Relaxed structures: Al2NP

Films of Al2NP with (11-20) faces were cut to different thicknesses. Each has the bulk's composition, and bare surfaces. Indices refer to the conventional cell of the ordered crystal (P3m1). The in-plane lattice was held at the bulk's, and all atoms relaxed.

The (11-20) surface of Al2NP (P3m1), 10.5 Å film, relaxed in PBE (VASP):
24
Lattice="5.7907 0 0 0 6.0403 0 0 0 21.7229" pbc="T T F"
P 0.71 2.859 5.904
Al 5.452 4.714 6.724
Al 2.684 3.243 7.175
N 3.69 4.783 7.159
Al 5.516 2.108 7.956
P 0.799 0.084 8.128
Al 3.193 0.025 8.435
N 3.626 1.998 8.355
P 0.82 3.076 9.814
Al 3.245 3.092 10.022
Al 5.636 5.148 10.017
N 3.714 5.112 10.121
N 3.714 2.092 11.602
Al 3.245 0.072 11.701
Al 5.636 2.128 11.706
P 0.82 0.056 11.909
Al 3.193 3.045 13.288
N 3.626 5.018 13.368
P 0.799 3.104 13.595
Al 5.516 5.128 13.766
Al 2.684 0.223 14.548
N 3.69 1.763 14.564
Al 5.452 1.693 14.999
P 0.71 5.88 15.819
